Relaxed structures: MgHfZrPd

In MgHfZrPd, every Pd atom was replaced by Zn or Ag. Each began in the structure of MgHfZrPd, and the atoms and the lattice relaxed within its symmetry.

MgHfZrPd (P4mm), relaxed in LDA (Quantum ESPRESSO):
{"group": "P4mm", "cell": {"a": 3.22, "c": 7.259}, "sites": [["Hf", "1a", 0, 0, 0.4262], ["Mg", "1a", 0, 0, 0.0001], ["Pd", "1b", 0.5, 0.5, 0.2117], ["Zr", "1b", 0.5, 0.5, 0.7018]]}

MgHfZrPd (P4mm), relaxed in mBEEF (VASP):
{"group": "P4mm", "cell": {"a": 3.252, "c": 7.4}, "sites": [["Hf", "1a", 0, 0, 0.425], ["Mg", "1a", 0, 0, 0.0027], ["Pd", "1b", 0.5, 0.5, 0.2132], ["Zr", "1b", 0.5, 0.5, 0.6988]]}

MgHfZrPd (P4mm), relaxed in r2SCAN+SOC (our DFT code):
{"group": "P4mm", "cell": {"a": 3.268, "c": 7.453}, "sites": [["Hf", "1a", 0, 0, 0.4256], ["Mg", "1a", 0, 0, 0.0016], ["Pd", "1b", 0.5, 0.5, 0.2117], ["Zr", "1b", 0.5, 0.5, 0.7007]]}

MgHfZrZn (P4mm), relaxed in PBEsol (our DFT code):
{"group": "P4mm", "cell": {"a": 3.077, "c": 8.308}, "sites": [["Hf", "1a", 0, 0, 0.4363], ["Mg", "1a", 0, 0, 0.9924], ["Zn", "1b", 0.5, 0.5, 0.2078], ["Zr", "1b", 0.5, 0.5, 0.7031]]}

MgHfZrAg (P4mm), relaxed in LDA (Quantum ESPRESSO):
{"group": "P4mm", "cell": {"a": 3.105, "c": 8.133}, "sites": [["Ag", "1b", 0.5, 0.5, 0.2036], ["Hf", "1a", 0, 0, 0.4437], ["Mg", "1a", 0, 0, 0.9916], ["Zr", "1b", 0.5, 0.5, 0.7008]]}

MgHfZrAg (P4mm), relaxed in mBEEF (VASP):
{"group": "P4mm", "cell": {"a": 3.185, "c": 8.138}, "sites": [["Ag", "1b", 0.5, 0.5, 0.205], ["Hf", "1a", 0, 0, 0.443], ["Mg", "1a", 0, 0, 0.995], ["Zr", "1b", 0.5, 0.5, 0.6966]]}

MgHfZrAg (P4mm), relaxed in r2SCAN+SOC (our DFT code):
{"group": "P4mm", "cell": {"a": 3.195, "c": 8.211}, "sites": [["Ag", "1b", 0.5, 0.5, 0.2049], ["Hf", "1a", 0, 0, 0.4427], ["Mg", "1a", 0, 0, 0.9939], ["Zr", "1b", 0.5, 0.5, 0.6983]]}
